Pd3RhCo6 (Amm2)

This crystal was built from Rh2Co3 (I4/mmm) by replacing 75% of the Rh by Pd in an ordered pattern.

The geometry is from PBEsol (our DFT code, 420 eV cutoff) under symmetry constraints. Single-point runs followed with r2SCAN (VASP). Values from the machine-learned potential PET-OMat-S follow a separate relaxation.

Computing times, on virtual CPUs of a shared AMD EPYC server
Method | k-points | One run
PBEsol (our DFT code) | 8×8×8 | 2 min on 2 CPUs
r2SCAN (VASP) | 8×8×8 | not given
PET-OMat-S | n/a | under 1 s on 1 CPU
One run is the wall time to compute the 10-atom cell from scratch, at fixed geometry with those k-points, plus any analysis of its bands, orbitals and charges, which differs between methods.

Bulk Pd3RhCo6 was computed with parallel spins. At its relaxed geometry under PBEsol, one antiparallel start ends within 15 meV per magnetic atom, so the true order is left open.

The crystal is orthorhombic (Amm2). Its primitive cell in JSON:
{"lattice_angstrom": [[-2.6233, 2.6233, 0.0], [-2.6226, -2.6226, 0.0], [-1.3113, -1.3113, 8.8129]], "species": ["Co", "Co", "Co", "Co", "Co", "Co", "Pd", "Pd", "Pd", "Rh"], "fractional": [[0.0, 0.9991, 0.0018], [0.5, 0.5004, 0.9992], [0.0, 0.5902, 0.8196], [0.5, 0.0901, 0.8198], [0.5, 0.9111, 0.1778], [0.0, 0.4125, 0.1751], [0.0, 0.8078, 0.3844], [0.5, 0.308, 0.384], [0.5, 0.6911, 0.6177], [0.0, 0.1897, 0.6206]]}

Property | PBEsol | PET-OMat-S | r2SCAN
Formation energy (eV/atom) | 0.066 | 0.048 | n/a
Spin moment per atom (μB) | 1.22 | n/a | 1.32
Volume per atom (Å³) | 12.13 | 12.64 | n/a
Bulk modulus (GPa) | 226 | 175 | n/a

It has no band gap in PBEsol, and the states at the Fermi level are mainly Co d.

At 0 K, PBEsol finds no imaginary vibration at the zone centre, though PET-OMat-S finds it unstable, with imaginary vibration in a supercell of 40 atoms (down to 33i cm⁻¹). In PBEsol it is unstable against its elements.